TaZrMo2P4 (Amm2)

TaZrMo2P4 was built from TaNbMo2P4 (Amm2; itself made from MoP by substitution) by replacing Nb by Zr.

We optimised the atoms and lattice with plane-wave r2SCAN, keeping the symmetry. For comparison we relaxed it with PBEsol and the machine-learned potential PET-OMat-S.

Computing times, on virtual CPUs of a shared AMD EPYC server
Method | k-points | One run
r2SCAN | 11×6×6 | 76 s on 1 CPU
PBEsol | 11×6×6 | 53 s on 1 CPU
r2SCAN+SOC | 11×6×6 | 3.6 min on 2 CPUs
HSE06 | 9×5×5 | 70 s on 4 CPUs
PET-OMat-S | n/a | under 1 s on 1 CPU
One run is the wall time to compute the 8-atom cell from scratch, at fixed geometry with those k-points, plus any analysis of its bands, orbitals and charges, which differs between methods.

The formation energy's elemental references include orthorhombic P. The resistivity is only the part that phonons cause in a perfect, ordered crystal, by the Boltzmann equation with harmonic phonons and no thermal expansion. In tests, half of 74 compounds measured 1.1 to 2 times r2SCAN's value, or 1.2 to 2.1 times PBEsol's, in part from their defects. A quarter measured more, carbides often several times as much, and a few about a third less than was computed. Spin-orbit coupling is left out, and can matter with Ta: in tests with Ta, W, Re, Ir and Pt, leaving it out put the resistivity 4 to 36% low. The mean over directions is the inverse of the mean conductivity, and is near a polycrystal's value.

The crystal is orthorhombic (Amm2). Its primitive cell in extended XYZ format, in Å:
8
Lattice="3.3114 0 0 0 3.2837 5.7965 0 -3.2837 5.7965" pbc="T T T"
P 0 -1.555 3.892
P 1.656 1.731 6.737
P 0 1.555 3.892
P 1.656 -1.731 6.737
Zr 1.656 0 8.685
Mo 0 0 11.562
Mo 1.656 0 2.923
Ta 0 0 5.807

At 0 K, r2SCAN finds no imaginary vibration in a supercell of 128 atoms.

Method | Formation energy (eV/atom) | Volume per atom (Å³) | Resistivity from phonons at 300 K (mean over directions), in μΩ cm | Bulk modulus (GPa)
r2SCAN | −0.911 | 15.76 | 32.6 | n/a
PBEsol | −0.938 | 15.36 | 29.4 | 201
PET-OMat-S | −0.825 | 15.79 | n/a | 177

It has no band gap in r2SCAN. It has none in HSE06 either.